Relaxed structures: ZnTe

In ZnTe, a fraction x of the Zn atoms was replaced by Cd. Every composition used one cell of 12 atoms with 6 of these sites, and the atoms and the lattice relaxed.

Zn5CdTe6 (P31m), relaxed in PBEsol (our DFT code):
{"group": "P31m", "cell": {"a": 7.495, "c": 7.119}, "sites": [["Cd", "1a", 0, 0, 0.9929], ["Te", "1a", 0, 0, 0.5999], ["Te", "2b", "1/3", "2/3", 0.6237], ["Te", "3c", 0, 0.6498, 0.1255], ["Zn", "2b", "1/3", "2/3", 0.9936], ["Zn", "3c", 0, 0.6617, 0.4954]]}

Zn5CdTe6 (P31m), relaxed in AM05 (SIESTA):
{"group": "P31m", "cell": {"a": 7.598, "c": 7.178}, "sites": [["Cd", "1a", 0, 0, 0.9929], ["Te", "1a", 0, 0, 0.6001], ["Te", "2b", "1/3", "2/3", 0.6228], ["Te", "3c", 0, 0.3489, 0.1246], ["Zn", "2b", "1/3", "2/3", 0.9946], ["Zn", "3c", 0, 0.338, 0.4962]]}

ZnCd2Te3 (Cmc21), relaxed in r2SCAN (our DFT code):
{"group": "Cmc2_1", "cell": {"a": 13.571, "b": 7.838, "c": 7.416}, "sites": [["Cd", "8b", 0.1637, 0.1693, 0.4945], ["Te", "4a", 0, 0.35, 0.6366], ["Te", "8b", 0.1585, 0.1753, 0.1118], ["Zn", "4a", 0, 0.3392, 0.9959]]}

ZnCd2Te3 (Cmc21), relaxed in AM05 (VASP):
{"group": "Cmc2_1", "cell": {"a": 13.502, "b": 7.798, "c": 7.375}, "sites": [["Cd", "8b", 0.1638, 0.1692, 0.4944], ["Te", "4a", 0, 0.3495, 0.6361], ["Te", "8b", 0.1588, 0.175, 0.1119], ["Zn", "4a", 0, 0.3388, 0.9962]]}

ZnCd5Te6 (P31m), relaxed in AM05 (SIESTA):
{"group": "P31m", "cell": {"a": 7.915, "c": 7.472}, "sites": [["Cd", "2b", "1/3", "2/3", 0.9955], ["Cd", "3c", 0, 0.6723, 0.4938], ["Te", "1a", 0, 0, 0.6402], ["Te", "2b", "1/3", "2/3", 0.6168], ["Te", "3c", 0, 0.6813, 0.1153], ["Zn", "1a", 0, 0, 0.998]]}
